Relaxed structures: Sc3RhZn8

One point defect at a time was put into Sc3RhZn8: Sc vacancy (next to 3 Rh, 1 Sc and 12 Zn); Sc vacancy (next to 1 Rh, 3 Sc and 12 Zn). The perfect cell has 36 atoms. Its lattice was held, and the atoms relaxed.

Sc3RhZn8 (Cm), relaxed in r2SCAN:
{"group": "Cm", "cell": {"a": 8.782, "b": 5.07, "c": 8.874, "beta": 109.26}, "sites": [["Rh", "2a", 0.377, 0, 0.1308], ["Sc", "2a", 0.0004, 0, 0.001], ["Sc", "2a", 0.3748, 0.5, 0.6246], ["Sc", "2a", 0.4864, 0, 0.4592], ["Zn", "2a", 0.1833, 0, 0.55], ["Zn", "2a", 0.185, 0.5, 0.0549], ["Zn", "2a", 0.4322, 0.5, 0.2973], ["Zn", "2a", 0.4347, 0, 0.8084], ["Zn", "4b", 0.1826, 0.2504, 0.2975], ["Zn", "4b", 0.1868, 0.2479, 0.8082]]}

Sc3RhZn8 (Cm), relaxed in PBEsol:
{"group": "Cm", "cell": {"a": 8.729, "b": 5.04, "c": 8.801, "beta": 109.31}, "sites": [["Rh", "2a", 0.3761, 0, 0.128], ["Sc", "2a", 0.0004, 0, 0.0008], ["Sc", "2a", 0.3748, 0.5, 0.6245], ["Sc", "2a", 0.4869, 0, 0.4609], ["Zn", "2a", 0.1835, 0, 0.5505], ["Zn", "2a", 0.1849, 0.5, 0.0547], ["Zn", "2a", 0.4324, 0.5, 0.2978], ["Zn", "2a", 0.4346, 0, 0.8083], ["Zn", "4b", 0.1827, 0.2503, 0.2979], ["Zn", "4b", 0.1869, 0.2478, 0.8082]]}

A neutral Sc vacancy (next to 3 Rh, 1 Sc and 12 Zn) in Sc3RhZn8 (Cm), 36-atom cell, relaxed in r2SCAN:
35
Lattice="-7.6052 -4.3909 0 7.6052 -4.3909 0 2.5351 1.4636 8.3771" pbc="T T T"
Sc -2.534 -4.391 0.035
Sc 2.536 -4.39 0.035
Zn -5.143 -2.969 0.432
Zn 5.165 -2.983 0.434
Zn -0.001 -2.817 0.434
Rh -0.002 -5.722 1.142
Rh 2.649 -1.531 1.142
Rh -2.644 -1.526 1.153
Zn -6.36 -3.672 2.418
Zn 6.359 -3.67 2.441
Zn 0.001 -1.44 2.441
Zn -2.522 -5.87 2.479
Zn 2.517 -5.875 2.482
Zn -3.829 -3.665 2.482
Zn 3.822 -3.664 2.48
Zn -1.262 -3.639 2.48
Zn 1.261 -3.64 2.479
Sc 0.007 -5.846 3.834
Sc -2.558 -1.477 3.832
Sc 2.546 -1.462 3.834
Zn -2.539 -4.39 4.619
Zn 2.534 -4.394 4.619
Zn 0.002 0.001 4.605
Sc -0.002 -2.925 5.237
Sc 5.071 -2.931 5.237
Sc -5.069 -2.927 5.298
Zn -1.269 -5.123 6.804
Zn 1.277 -5.099 6.771
Zn 3.792 -5.096 6.776
Zn -2.518 -2.95 6.776
Zn 2.534 -2.928 6.804
Zn 7.585 -2.946 6.76
Zn -1.268 -0.732 6.788
Zn 1.241 -0.74 6.76
Zn 3.828 -0.735 6.771

A neutral Sc vacancy (next to 3 Rh, 1 Sc and 12 Zn) in Sc3RhZn8 (Cm), 36-atom cell, relaxed in PBEsol:
35
Lattice="-7.5596 -4.3646 0 7.5596 -4.3646 0 2.5199 1.4549 8.3064" pbc="T T T"
Sc -2.518 -4.365 0.033
Sc 2.521 -4.363 0.033
Zn 5.131 -2.964 0.432
Zn -5.109 -2.95 0.431
Zn -0.002 -2.804 0.432
Rh -0.001 -5.69 1.102
Rh -2.627 -1.517 1.112
Rh 2.632 -1.52 1.102
Zn -6.321 -3.65 2.405
Zn 6.32 -3.647 2.426
Zn 0.002 -1.432 2.426
Zn -2.508 -5.833 2.461
Zn 2.503 -5.837 2.466
Zn -3.804 -3.643 2.466
Zn -1.256 -3.619 2.463
Zn 1.254 -3.62 2.461
Zn 3.798 -3.643 2.463
Sc 0.006 -5.81 3.814
Sc -2.541 -1.467 3.809
Sc 2.531 -1.454 3.814
Zn -2.521 -4.365 4.583
Zn 2.519 -4.365 4.583
Zn 0.001 0.001 4.569
Sc -0.003 -2.907 5.191
Sc 5.041 -2.913 5.191
Sc -5.038 -2.909 5.251
Zn -1.257 -5.095 6.743
Zn 1.271 -5.064 6.717
Zn 3.767 -5.062 6.724
Zn -2.5 -2.936 6.724
Zn 2.519 -2.906 6.743
Zn 7.537 -2.933 6.707
Zn -1.265 -0.73 6.727
Zn 1.228 -0.735 6.707
Zn 3.81 -0.732 6.717

A neutral Sc vacancy (next to 1 Rh, 3 Sc and 12 Zn) in Sc3RhZn8 (Cm), 36-atom cell, relaxed in r2SCAN:
35
Lattice="-7.6052 -4.3909 0 7.6052 -4.3909 0 2.5351 1.4636 8.3771" pbc="T T T"
Sc -2.539 -4.375 0.012
Sc 2.526 -4.396 0.013
Sc 0.012 -0.011 0.012
Zn 2.515 -7.304 0.457
Zn 0.002 -2.951 0.457
Zn 5.101 -2.91 0.516
Rh 0.034 -5.835 0.919
Rh -2.54 -1.482 1.058
Rh 2.516 -1.459 1.058
Zn 1.232 -8.007 2.516
Zn -2.477 -5.837 2.538
Zn 2.483 -5.845 2.52
Zn -1.249 -3.711 2.516
Zn 1.25 -3.709 2.52
Zn -3.835 -3.645 2.471
Zn 3.828 -3.645 2.491
Zn 6.382 -3.618 2.538
Zn -0.003 -1.499 2.471
Sc -2.536 -1.467 3.836
Sc 2.531 -1.462 3.836
Zn -2.617 -4.343 4.614
Zn 2.611 -4.347 4.618
Zn 0 -0.095 4.614
Sc 2.398 -7.246 5.187
Sc -0.006 -3.082 5.187
Sc 5.211 -2.846 5.189
Zn -2.541 -2.937 6.748
Zn -1.26 -0.735 6.745
Zn 1.256 -0.732 6.748
Zn 3.804 -0.723 6.745
Zn 3.796 -5.113 6.754
Zn 2.54 -2.937 6.754
Zn -1.294 -5.11 6.872
Zn 1.292 -5.109 6.858
Zn 7.603 -2.957 6.872

A neutral Sc vacancy (next to 1 Rh, 3 Sc and 12 Zn) in Sc3RhZn8 (Cm), 36-atom cell, relaxed in PBEsol:
35
Lattice="-7.5596 -4.3646 0 7.5596 -4.3646 0 2.5199 1.4549 8.3064" pbc="T T T"
Sc -2.522 -4.35 0.009
Sc 2.51 -4.37 0.009
Sc 0.011 -0.009 0.009
Zn 2.5 -7.262 0.451
Zn 0.001 -2.933 0.451
Zn 5.071 -2.891 0.507
Rh 0.032 -5.801 0.907
Rh -2.523 -1.475 1.03
Rh 2.501 -1.448 1.03
Zn 1.228 -7.963 2.498
Zn -2.466 -5.803 2.518
Zn 2.472 -5.811 2.5
Zn -1.243 -3.684 2.498
Zn 1.243 -3.683 2.5
Zn -3.808 -3.625 2.453
Zn 3.801 -3.625 2.468
Zn 6.341 -3.598 2.518
Zn -0.003 -1.485 2.453
Sc -2.521 -1.457 3.823
Sc 2.517 -1.455 3.823
Zn -2.602 -4.316 4.581
Zn 2.594 -4.322 4.583
Zn 0.001 -0.095 4.581
Sc 2.381 -7.201 5.142
Sc -0.006 -3.067 5.142
Sc 5.182 -2.827 5.145
Zn 3.774 -5.083 6.694
Zn -2.525 -2.919 6.693
Zn 2.525 -2.919 6.694
Zn -1.253 -0.73 6.691
Zn 1.249 -0.727 6.693
Zn 3.781 -0.72 6.691
Zn -1.287 -5.079 6.811
Zn 1.284 -5.078 6.791
Zn 7.558 -2.94 6.811
